Tetragonal Fe7PtNi6 from first principles

The starting structure is that of NiFe (P4/mmm), with 1/7 of the Ni replaced by Pt in one ordered arrangement.

PBEsol: plane-wave DFT (our DFT code), gave the structure
MACE-MPA-0: machine-learned potential, relaxed for itself
TASK: meta-GGA DFT (VASP), at the PBEsol geometry
r2SCAN: meta-GGA DFT (VASP), at the PBEsol geometry

Computing times, on virtual CPUs of a shared AMD EPYC server
Method | k-points | One run
PBEsol (our DFT code) | 12×12×1 | 54 s on 2 CPUs
TASK (VASP) | 12×12×1 | not given
r2SCAN (VASP) | 12×12×1 | not given
HSE06 (our DFT code) | 11×11×1 | 64 s on 12 CPUs
MACE-MPA-0 | n/a | under 1 s on 1 CPU
PBEsol+DMFT (w2dynamics) | 14×14×2 | not given
One run is the wall time to compute the 14-atom cell from scratch, at fixed geometry with those k-points, plus any analysis of its bands, orbitals and charges, which differs between methods. DMFT's k-points and times are for primitive cells, which can have fewer atoms, and one run covers its bands and all the iterations of its loop.

TASK is a meta-GGA for band gaps, whose exchange depends strongly on the kinetic energy density, with LDA correlation. The density of states is a broadened average over interpolated bands, and can be 20% or more from the value at the Fermi level itself. The spins were started parallel, and another order may lie lower.

The crystal is tetragonal (P4/mmm). Its primitive cell in extended XYZ format, in Å:
14
Lattice="2.5268 0 0 0 2.5268 0 0 0 24.6168" pbc="T T T"
Fe 0 0 14.276
Fe 0 0 17.722
Fe 0 0 21.17
Fe 0 0 0
Fe 0 0 3.447
Fe 0 0 6.895
Fe 0 0 10.341
Ni 1.263 1.263 15.997
Ni 1.263 1.263 19.448
Ni 1.263 1.263 22.893
Ni 1.263 1.263 1.723
Ni 1.263 1.263 5.169
Ni 1.263 1.263 8.62
Pt 1.263 1.263 12.308

Formation energy (eV/atom): PBEsol gives −0.048, MACE-MPA-0 gives −0.054
Bulk modulus (GPa): PBEsol gives 217, MACE-MPA-0 gives 178
Density of states within 0.4 eV of E_F (states/eV per atom): PBEsol gives 0.81, TASK gives 0.63, r2SCAN gives 0.62
Shear modulus (GPa): PBEsol gives 104, MACE-MPA-0 gives 82

The hybrid HSE06 in our DFT code disagrees on the density of states within 0.4 eV of E_F, giving 0.34 states/eV per atom. The force field EAM disagrees on the shear modulus, giving 48 GPa.

At 0 K, PBEsol finds no imaginary vibration at the zone centre.